Relaxed structures: BiMnSe3

Films of BiMnSe3 with (010) faces were cut to different thicknesses. Each has the bulk's composition, and bare surfaces. Indices refer to the conventional cell of the ordered crystal (P21/m). The in-plane lattice was held at the bulk's, and all atoms relaxed.

The (010) surface of BiMnSe3 (P21/m), 3.6 Å film, spin-polarized, relaxed in PBEsol:
10
Lattice="10.5902 -0.0009 0 -0.1539 5.9822 0 0 0 14.819" pbc="T T F"
Se 3.903 2.895 6.135
Se 0.108 4.469 6.213
Bi 1.425 0.959 6.644
Se 6.838 5.942 6.657
Mn 5.324 1.527 7.429
Mn 5.112 4.455 7.39
Se 3.599 0.039 8.162
Bi 9.011 5.023 8.175
Se 10.328 1.513 8.606
Se 6.534 3.086 8.684

The (010) surface of BiMnSe3 (P21/m), 5.5 Å film, spin-polarized, relaxed in PBEsol:
15
Lattice="10.5902 -0.0009 0 -0.1539 5.9822 0 0 0 16.638" pbc="T T F"
Se 0.571 4.759 6.348
Se 4.081 3.107 6.362
Se 6.453 5.284 6.517
Bi 1.392 2.238 6.78
Mn 5.257 1.138 6.893
Se 3.628 0.075 8.319
Se 9.52 1.7 8.319
Se 6.721 2.333 8.319
Mn 5.15 4.238 8.319
Bi 9.288 4.929 8.319
Mn 5.257 1.138 9.745
Bi 1.392 2.238 9.858
Se 6.453 5.284 10.121
Se 4.081 3.107 10.276
Se 0.571 4.759 10.29

The (010) surface of BiMnSe3 (P21/m), 7.3 Å film, spin-polarized, relaxed in PBEsol:
20
Lattice="10.5902 -0.0009 0 -0.1539 5.9822 0 0 0 18.457" pbc="T T F"
Se 0.384 4.699 5.95
Bi 1.402 2.26 6.385
Se 4.005 3.326 6.546
Se 6.476 5.516 6.578
Mn 5.339 1.434 7.118
Bi 9.087 4.996 7.901
Se 10.085 1.675 8.307
Se 3.741 0.351 8.431
Mn 5.169 4.462 8.427
Se 6.79 2.649 8.471
Mn 5.268 1.519 10.03
Se 3.647 3.332 9.986
Se 6.695 5.631 10.026
Se 0.351 4.306 10.15
Bi 1.349 0.985 10.556
Mn 5.097 4.548 11.339
Se 3.96 0.466 11.879
Se 6.431 2.655 11.911
Bi 9.035 3.721 12.072
Se 10.053 1.282 12.507
